Relaxed structures: B7NP6

A uniaxial stress strained B7NP6 along [001]. Positive strain is tensile. Indices refer to the conventional cell of the ordered crystal (I-4m2). The atoms and the rest of the lattice relaxed, so that the only stress is the imposed one.

B7NP6 (I-4m2), relaxed in HSE06 (VASP):
{"group": "I-4m2", "cell": {"a": 3.117, "c": 30.76}, "sites": [["B", "2a", 0, 0, 0], ["B", "4e", 0, 0, 0.1484], ["B", "4e", 0, 0, 0.2774], ["B", "4e", 0, 0, 0.4258], ["N", "2c", 0, 0.5, 0.25], ["P", "4f", 0, 0.5, 0.1113], ["P", "4f", 0, 0.5, 0.5371], ["P", "4f", 0, 0.5, 0.6853]]}

B7NP6 (I-4m2), -1.2% uniaxial strain along [001], relaxed in HSE06 (VASP):
{"group": "I-4m2", "cell": {"a": 3.124, "c": 30.391}, "sites": [["B", "2a", 0, 0, 0], ["B", "4e", 0, 0, 0.1485], ["B", "4e", 0, 0, 0.2773], ["B", "4e", 0, 0, 0.4257], ["N", "2c", 0, 0.5, 0.25], ["P", "4f", 0, 0.5, 0.1114], ["P", "4f", 0, 0.5, 0.5371], ["P", "4f", 0, 0.5, 0.6854]]}

B7NP6 (I-4m2), -1.2% uniaxial strain along [001], relaxed in PBEsol (VASP):
{"group": "I-4m2", "cell": {"a": 3.129, "c": 30.396}, "sites": [["B", "2a", 0, 0, 0], ["B", "4e", 0, 0, 0.1486], ["B", "4e", 0, 0, 0.2771], ["B", "4e", 0, 0, 0.4257], ["N", "2c", 0, 0.5, 0.25], ["P", "4f", 0, 0.5, 0.1115], ["P", "4f", 0, 0.5, 0.5372], ["P", "4f", 0, 0.5, 0.6855]]}

B7NP6 (I-4m2), -1.2% uniaxial strain along [001], relaxed in r2SCAN (VASP):
{"group": "I-4m2", "cell": {"a": 3.137, "c": 30.46}, "sites": [["B", "2a", 0, 0, 0], ["B", "4e", 0, 0, 0.1484], ["B", "4e", 0, 0, 0.2776], ["B", "4e", 0, 0, 0.4258], ["N", "2c", 0, 0.5, 0.25], ["P", "4f", 0, 0.5, 0.1113], ["P", "4f", 0, 0.5, 0.5371], ["P", "4f", 0, 0.5, 0.6853]]}

B7NP6 (I-4m2), -2.4% uniaxial strain along [001], relaxed in HSE06 (VASP):
{"group": "I-4m2", "cell": {"a": 3.132, "c": 30.022}, "sites": [["B", "2a", 0, 0, 0], ["B", "4e", 0, 0, 0.1486], ["B", "4e", 0, 0, 0.2772], ["B", "4e", 0, 0, 0.4257], ["N", "2c", 0, 0.5, 0.25], ["P", "4f", 0, 0.5, 0.1114], ["P", "4f", 0, 0.5, 0.5372], ["P", "4f", 0, 0.5, 0.6855]]}

B7NP6 (I-4m2), -2.4% uniaxial strain along [001], relaxed in PBEsol (VASP):
{"group": "I-4m2", "cell": {"a": 3.137, "c": 30.027}, "sites": [["B", "2a", 0, 0, 0], ["B", "4e", 0, 0, 0.1487], ["B", "4e", 0, 0, 0.277], ["B", "4e", 0, 0, 0.4256], ["N", "2c", 0, 0.5, 0.25], ["P", "4f", 0, 0.5, 0.1115], ["P", "4f", 0, 0.5, 0.5372], ["P", "4f", 0, 0.5, 0.6857]]}

B7NP6 (I-4m2), -2.4% uniaxial strain along [001], relaxed in r2SCAN (VASP):
{"group": "I-4m2", "cell": {"a": 3.145, "c": 30.09}, "sites": [["B", "2a", 0, 0, 0], ["B", "4e", 0, 0, 0.1485], ["B", "4e", 0, 0, 0.2775], ["B", "4e", 0, 0, 0.4257], ["N", "2c", 0, 0.5, 0.25], ["P", "4f", 0, 0.5, 0.1114], ["P", "4f", 0, 0.5, 0.5371], ["P", "4f", 0, 0.5, 0.6854]]}

B7NP6 (I-4m2), -3.6% uniaxial strain along [001], relaxed in HSE06 (VASP):
{"group": "I-4m2", "cell": {"a": 3.141, "c": 29.653}, "sites": [["B", "2a", 0, 0, 0], ["B", "4e", 0, 0, 0.1487], ["B", "4e", 0, 0, 0.2771], ["B", "4e", 0, 0, 0.4256], ["N", "2c", 0, 0.5, 0.25], ["P", "4f", 0, 0.5, 0.1115], ["P", "4f", 0, 0.5, 0.5372], ["P", "4f", 0, 0.5, 0.6856]]}

B7NP6 (I-4m2), -3.6% uniaxial strain along [001], relaxed in PBEsol (VASP):
{"group": "I-4m2", "cell": {"a": 3.146, "c": 29.658}, "sites": [["B", "2a", 0, 0, 0], ["B", "4e", 0, 0, 0.1488], ["B", "4e", 0, 0, 0.2769], ["B", "4e", 0, 0, 0.4256], ["N", "2c", 0, 0.5, 0.25], ["P", "4f", 0, 0.5, 0.1116], ["P", "4f", 0, 0.5, 0.5372], ["P", "4f", 0, 0.5, 0.6858]]}

B7NP6 (I-4m2), -3.6% uniaxial strain along [001], relaxed in r2SCAN (VASP):
{"group": "I-4m2", "cell": {"a": 3.153, "c": 29.72}, "sites": [["B", "2a", 0, 0, 0], ["B", "4e", 0, 0, 0.1486], ["B", "4e", 0, 0, 0.2775], ["B", "4e", 0, 0, 0.4257], ["N", "2c", 0, 0.5, 0.25], ["P", "4f", 0, 0.5, 0.1115], ["P", "4f", 0, 0.5, 0.5372], ["P", "4f", 0, 0.5, 0.6855]]}

B7NP6 (I-4m2), -3.6% uniaxial strain along [001], other dimensions held, relaxed in HSE06 (VASP):
{"group": "I-4m2", "cell": {"a": 3.117, "c": 29.653}, "sites": [["B", "2a", 0, 0, 0], ["B", "4e", 0, 0, 0.1487], ["B", "4e", 0, 0, 0.277], ["B", "4e", 0, 0, 0.4257], ["N", "2c", 0, 0.5, 0.25], ["P", "4f", 0, 0.5, 0.1115], ["P", "4f", 0, 0.5, 0.5372], ["P", "4f", 0, 0.5, 0.6856]]}

B7NP6 (I-4m2), -3.6% uniaxial strain along [001], other dimensions held, relaxed in PBEsol (VASP):
{"group": "I-4m2", "cell": {"a": 3.121, "c": 29.658}, "sites": [["B", "2a", 0, 0, 0], ["B", "4e", 0, 0, 0.1488], ["B", "4e", 0, 0, 0.2768], ["B", "4e", 0, 0, 0.4256], ["N", "2c", 0, 0.5, 0.25], ["P", "4f", 0, 0.5, 0.1116], ["P", "4f", 0, 0.5, 0.5372], ["P", "4f", 0, 0.5, 0.6858]]}

B7NP6 (I-4m2), -3.6% uniaxial strain along [001], other dimensions held, relaxed in r2SCAN (VASP):
{"group": "I-4m2", "cell": {"a": 3.13, "c": 29.72}, "sites": [["B", "2a", 0, 0, 0], ["B", "4e", 0, 0, 0.1486], ["B", "4e", 0, 0, 0.2774], ["B", "4e", 0, 0, 0.4257], ["N", "2c", 0, 0.5, 0.25], ["P", "4f", 0, 0.5, 0.1114], ["P", "4f", 0, 0.5, 0.5372], ["P", "4f", 0, 0.5, 0.6855]]}
